Relaxed structures: AgNi2IO6

In AgNi2IO6, every Ag atom was replaced by K, Cu or Au. Each began in the structure of AgNi2IO6, and the atoms and the lattice relaxed within its symmetry.

AgNi2IO6 (R3), spin-polarized, not the ground state, relaxed in PBE0:
{"group": "R3", "cell": {"a": 5.26, "c": 14.529}, "sites": [["Ag", "3a", 0, 0, 0.0031], ["I", "3a", 0, 0, 0.4743], ["Ni", "3a", 0, 0, 0.2769], ["Ni", "3a", 0, 0, 0.7942], ["O", "9b", 0.028, 0.3575, 0.2075], ["O", "9b", 0.0332, 0.6139, 0.0589]]}

KNi2IO6 (R3), spin-polarized, not the ground state, relaxed in PBE0:
{"group": "R3", "cell": {"a": 5.334, "c": 14.758}, "sites": [["I", "3a", 0, 0, 0.4748], ["K", "3a", 0, 0, 0.001], ["Ni", "3a", 0, 0, 0.2785], ["Ni", "3a", 0, 0, 0.7918], ["O", "9b", 0.0329, 0.5913, 0.0603], ["O", "9b", 0.0371, 0.3545, 0.2069]]}

KNi2IO6 (R3), spin-polarized, not the ground state, relaxed in HSE06:
{"group": "R3", "cell": {"a": 5.337, "c": 14.768}, "sites": [["I", "3a", 0, 0, 0.4748], ["K", "3a", 0, 0, 0.0009], ["Ni", "3a", 0, 0, 0.2786], ["Ni", "3a", 0, 0, 0.7916], ["O", "9b", 0.033, 0.5915, 0.0604], ["O", "9b", 0.0373, 0.3547, 0.2069]]}

AuNi2IO6 (R3), spin-polarized, relaxed in HSE06 (doubtful):
{"group": "R3", "cell": {"a": 5.298, "c": 14.522}, "sites": [["Au", "3a", 0, 0, 0.9772], ["I", "3a", 0, 0, 0.5271], ["Ni", "3a", 0, 0, 0.2049], ["Ni", "3a", 0, 0, 0.7265], ["O", "9b", 0.0051, 0.308, 0.4615], ["O", "9b", 0.0919, 0.727, 0.2774]]}

AuNi2IO6 (R3), held on the lattice of AgNi2IO6, spin-polarized, relaxed in PBEsol (doubtful):
{"group": "R3", "cell": {"a": 5.229, "c": 14.383}, "sites": [["Au", "3a", 0, 0, 0.9948], ["I", "3a", 0, 0, 0.5172], ["Ni", "3a", 0, 0, 0.2045], ["Ni", "3a", 0, 0, 0.7277], ["O", "9b", 0.0624, 0.3468, 0.793], ["O", "9b", 0.0861, 0.7358, 0.2763]]}
